Computed properties of Ti2Ag2ZnF14 (C2/m)

Ti2Ag2ZnF14 was built from Zr2Ag2ZnF14 (C2/m) by replacing Zr by Ti.

Method
We optimised the atoms and lattice with plane-wave HSE06 in VASP, keeping the symmetry. We then ran mBEEF (VASP) on the result. For comparison we relaxed it with r2SCAN (VASP) and the machine-learned potential SevenNet-l3i5.

Computing times, on virtual CPUs of a shared Intel Xeon server
Method | k-points | One run
HSE06 (VASP) | 3×3×2 | 16 min on 16 CPUs
r2SCAN (VASP) | 4×4×3 | 3.5 min on 6 CPUs
mBEEF (VASP) | 4×4×3 | 16 min on 2 CPUs
SevenNet-l3i5 | n/a | 1.2 s on 1 CPU
One run is the wall time to compute the 19-atom cell from scratch, at fixed geometry with those k-points, plus any analysis of its bands, orbitals and charges, which differs between methods. Semilocal runs correct the energies, forces and stresses of HSE06 (VASP) for a coarse k-mesh, and a single run's time leaves them out.

mBEEF is a meta-GGA that was fitted to molecules, solids and adsorption together. mBEEF typically makes a semiconductor's gap 0.5 eV too narrow. The HSE06 k-mesh is coarse, which can put its gap about 0.05 eV off.

Properties
Property | HSE06 | r2SCAN | SevenNet-l3i5 | mBEEF
Band gap (eV) | 0.85 | 0.26 | n/a | 0.35
Formation energy (eV/atom) | −2.575 | −2.730 | −2.517 | n/a
Volume per atom (Å³) | 13.38 | 13.14 | 13.99 | n/a
Bulk modulus (GPa) | n/a | n/a | 74 | n/a

In HSE06 the gap is indirect.

Stability
At 0 K, SevenNet-l3i5 finds no imaginary vibration in a supercell of 76 atoms.

Structure
The crystal is monoclinic (C2/m). Its primitive cell in POSCAR format:
Ti2Ag2ZnF14
1.0
4.3982 -3.2438 -0.0008
4.3982 3.2438 -0.0008
-0.1505 0 8.9115
F Zn Ti Ag
14 1 2 2
Direct
0.5 0.5 0
0 0 0.5
0.2056 0.2056 0.8839
0.7944 0.7944 0.1161
0.4118 0.4118 0.2827
0.5882 0.5882 0.7173
0.87 0.295 0.1432
0.13 0.705 0.8568
0.705 0.13 0.8568
0.295 0.87 0.1432
0.8538 0.5062 0.3716
0.1462 0.4938 0.6284
0.4938 0.1462 0.6284
0.5062 0.8538 0.3716
0 0 0
0.3947 0.3947 0.798
0.6053 0.6053 0.202
0.1928 0.1928 0.3857
0.8072 0.8072 0.6143

Ti has 7 F at 1.84 to 2.01 Å; Zn has 6 F at 2.01 to 2.10 Å; Ag has 4 F at 1.99 to 2.15 Å.